Computed properties of CsRbHfF4Br2 (P2/m)

This crystal was modelled from Cs2HfF4Cl2 (C2/m) by replacing Cl by Br, then making a 2 + 2 superlattice of Cs and Rb (100) planes (on the ordered crystal's own axes).

Structure relaxed by r2SCAN in the program VASP. Relaxed separately: the hybrid HSE06 (VASP) and PBEsol (GPAW).

Computing times, on virtual CPUs of a shared Intel Xeon server
Method | k-points | One run
r2SCAN (VASP) | 4×4×2 | not given
r2SCAN (GPAW) | 4×4×2 | 40 min on 8 CPUs
PBEsol (GPAW) | 4×4×2 | 3 min on 8 CPUs
HSE06 (VASP) | 3×3×2 | not given
M06-SX (VASP) | 2×2×1 | not given
One run is the wall time to compute the 18-atom cell from scratch, at fixed geometry with those k-points, plus any analysis of its bands, orbitals and charges, which differs between methods. Semilocal runs correct the energies, forces and stresses of HSE06 (VASP) for a coarse k-mesh, and a single run's time leaves them out.

The formation energy's elemental references include the Br2 molecule. The HSE06 k-mesh is coarse, which can put its gap about 0.05 eV off.

Monoclinic, P2/m (No. 10), with a = 5.406 Å, b = 6.376 Å, c = 13.946 Å, β = 93.1°
F 4o (0.244, 0.224, 0.0289), 4o (0.240, 0.275, 0.5350)
Br 2m (0.109, 0, 0.8148), 2n (0.155, 1/2, 0.3226)
Rb 2m (0.395, 0, 0.3750)
Cs 2n (0.609, 1/2, 0.1368)
Hf 1a (0, 0, 0), 1f (0, 1/2, 1/2)

Cs has 4 F at 2.99 to 3.04 Å; Rb has 4 F at 2.87 to 2.99 Å; Hf has 2 Br at 2.65 to 2.68 and 4 F at 1.97 to 1.98 Å.

Method | Band gap (eV) | Formation energy (eV/atom) | Volume per atom (Å³) | Harmonic-mean electron mass (m_e)
r2SCAN | 5.51 | −3.158 | 26.66 | 2.584
HSE06 | 6.08 | −3.026 | 28.57 | n/a
PBEsol | 4.83 | −2.871 | 26.76 | 0.977

In r2SCAN the gap is nearly direct in this ordered cell; the valence edge is mainly Br p; the conduction edge is mainly Hf d.

At 0 K, the machine-learned potential PET-MAD-S 1.6+D3(BJ) finds it unstable, with imaginary vibration at the zone centre (down to 29i cm⁻¹).